Relaxed structures: La3Sn2N3O4

In La3Sn2N3O4, every Sn atom was replaced by Si, Ti or Ge. Each began in the structure of La3Sn2N3O4, and the atoms and the lattice relaxed within its symmetry.

La3Sn2N3O4 (Immm), unstable to distortion according to a learned potential, relaxed in RPBE (SIESTA):
{"group": "Immm", "cell": {"a": 4.149, "b": 4.192, "c": 21.456}, "sites": [["La", "2c", 0, 0, 0.5], ["La", "4i", 0, 0, 0.3162], ["N", "2a", 0, 0, 0], ["N", "4j", 0, 0.5, 0.1063], ["O", "4i", 0, 0, 0.2074], ["O", "4j", 0, 0.5, 0.3885], ["Sn", "4i", 0, 0, 0.0982]]}

La3Si2N3O4 (Immm), relaxed in RPBE (SIESTA):
{"group": "Immm", "cell": {"a": 3.673, "b": 3.768, "c": 21.511}, "sites": [["La", "2c", 0, 0, 0.5], ["La", "4i", 0, 0, 0.3193], ["N", "2a", 0, 0, 0], ["N", "4j", 0, 0.5, 0.4029], ["O", "4i", 0, 0, 0.2033], ["O", "4j", 0, 0.5, 0.0942], ["Si", "4i", 0, 0, 0.0832]]}

La3Ti2N3O4 (Immm), unstable to distortion according to a learned potential, relaxed in PBE (Quantum ESPRESSO):
{"group": "Immm", "cell": {"a": 3.889, "b": 4.002, "c": 20.806}, "sites": [["La", "2c", 0, 0, 0.5], ["La", "4i", 0, 0, 0.318], ["N", "2a", 0, 0, 0], ["N", "4j", 0, 0.5, 0.1006], ["O", "4i", 0, 0, 0.2046], ["O", "4j", 0, 0.5, 0.3966], ["Ti", "4i", 0, 0, 0.093]]}

La3Ti2N3O4 (Immm), unstable to distortion according to a learned potential, relaxed in RPBE (SIESTA):
{"group": "Immm", "cell": {"a": 3.924, "b": 4.031, "c": 21.022}, "sites": [["La", "2c", 0, 0, 0.5], ["La", "4i", 0, 0, 0.3178], ["N", "2a", 0, 0, 0], ["N", "4j", 0, 0.5, 0.1005], ["O", "4i", 0, 0, 0.2045], ["O", "4j", 0, 0.5, 0.3971], ["Ti", "4i", 0, 0, 0.0926]]}

La3Ge2N3O4 (Immm), unstable to distortion according to a learned potential, relaxed in RPBE (SIESTA):
{"group": "Immm", "cell": {"a": 3.865, "b": 3.948, "c": 21.317}, "sites": [["Ge", "4i", 0, 0, 0.0902], ["La", "2c", 0, 0, 0.5], ["La", "4i", 0, 0, 0.3179], ["N", "2a", 0, 0, 0], ["N", "4j", 0, 0.5, 0.3976], ["O", "4i", 0, 0, 0.204], ["O", "4j", 0, 0.5, 0.0999]]}

La3Ti2N3O4 (Immm), held on the lattice of La3Sn2N3O4, relaxed in PBE (Quantum ESPRESSO):
{"group": "Immm", "cell": {"a": 4.082, "b": 4.143, "c": 21.171}, "sites": [["La", "2c", 0, 0, 0.5], ["La", "4i", 0, 0, 0.3184], ["N", "2a", 0, 0, 0], ["N", "4j", 0, 0.5, 0.1004], ["O", "4i", 0, 0, 0.2062], ["O", "4j", 0, 0.5, 0.3983], ["Ti", "4i", 0, 0, 0.0921]]}

La3Ti2N3O4 (Immm), held on the lattice of La3Sn2N3O4, relaxed in RPBE (SIESTA):
{"group": "Immm", "cell": {"a": 4.148, "b": 4.193, "c": 21.455}, "sites": [["La", "2c", 0, 0, 0.5], ["La", "4i", 0, 0, 0.3182], ["N", "2a", 0, 0, 0], ["N", "4j", 0, 0.5, 0.0999], ["O", "4i", 0, 0, 0.2068], ["O", "4j", 0, 0.5, 0.3995], ["Ti", "4i", 0, 0, 0.091]]}
